Relaxed structures: Ag2CuIn9

In Ag2CuIn9, every In atom was replaced by Al, Sn or Au. Each began in the structure of Ag2CuIn9, and the atoms and the lattice relaxed within its symmetry.

Ag2CuIn9 (C2/m), unstable to distortion according to a learned potential, relaxed in r2SCAN (VASP):
{"group": "C2/m", "cell": {"a": 17.324, "b": 6.649, "c": 4.909, "beta": 92.79}, "sites": [["Ag", "4i", 0.1678, 0, 0.2246], ["Cu", "2b", 0, 0.5, 0], ["In", "2a", 0, 0, 0], ["In", "4h", 0, 0.2682, 0.5], ["In", "4i", 0.143, 0.5, 0.2217], ["In", "8j", 0.1801, 0.2387, 0.7311]]}

Ag2CuSn9 (C2/m), held on the lattice of Ag2CuIn9, relaxed in PBEsol (our DFT code):
{"group": "C2/m", "cell": {"a": 16.942, "b": 6.561, "c": 4.905, "beta": 93.25}, "sites": [["Ag", "4i", 0.1744, 0, 0.1575], ["Cu", "2b", 0, 0.5, 0], ["Sn", "2a", 0, 0, 0], ["Sn", "4h", 0, 0.2757, 0.5], ["Sn", "4i", 0.1495, 0.5, 0.1403], ["Sn", "8j", 0.1752, 0.2302, 0.659]]}
